Sc5GeSe3S2 (Cm)

This crystal was modelled from Sc5GeSe5 (C2/m) by replacing 40% of the Se by S in an ordered pattern.

Method
r2SCAN: meta-GGA DFT, gave the structure
HSE12s: hybrid DFT, relaxed for itself
PBEsol: plane-wave DFT, relaxed for itself

Computing times, on virtual CPUs of a shared AMD EPYC server
Method | k-points | One run
r2SCAN | 7×7×5 | 3.7 min on 1 CPU
PBEsol | 7×7×5 | 1.8 min on 1 CPU
HSE12s | 7×7×5 | 2.6 min on 8 CPUs
One run is the wall time to compute the 11-atom cell from scratch, at fixed geometry with those k-points, plus any analysis of its bands, orbitals and charges, which differs between methods.

The formation energy's elemental references include the S8 molecule. HSE12s tends to make a metal's bands too wide and its moments too large, so a GGA is often nearer to measurement. HSE12s is a refit of the screened hybrid HSE06, with more exact exchange of half the range. The density of states is a broadened average over interpolated bands, and can be 20% or more from the value at the Fermi level itself.

Properties
Formation energy (eV/atom): r2SCAN gives −1.882, PBEsol gives −1.695
Volume per atom (Å³): r2SCAN gives 21.19, HSE12s gives 21.07, PBEsol gives 20.35
Bulk modulus (GPa): r2SCAN gives 76, PBEsol gives 77
Density of states within 0.4 eV of E_F (states/eV per atom): r2SCAN gives 0.23, HSE12s gives 0.19, PBEsol gives 0.22
Shear modulus (GPa): r2SCAN gives 53, PBEsol gives 52
Debye temperature from elasticity (K): r2SCAN gives 420, PBEsol gives 414

It has no band gap in r2SCAN, and the states at the Fermi level are mainly Sc d. It has none in HSE12s either.

Stability
At 0 K, PBEsol finds no imaginary vibration at the zone centre. Its r2SCAN energy of mixing from Sc5GeSe5 and Sc5GeS5 in the C2/m structure is +6 meV/atom.

Structure
The crystal is monoclinic, Cm (No. 8), with a = 12.051 Å, b = 5.364 Å, c = 7.603 Å, β = 108.5°. Its sites are Sc 2a (0.0081, 0, 0.004), 2a (0.3292, 0, 0.666), 2a (0.6612, 0, 0.330), 2a (0.3359, 0, 0.168), 2a (0.6598, 0, 0.829); Ge 2a (0.4985, 0, 0.998); Se 2a (0.4984, 0, 0.500), 2a (0.8314, 0, 0.665), 2a (0.8326, 0, 0.166); S 2a (0.1725, 0, 0.330), 2a (0.1724, 0, 0.843).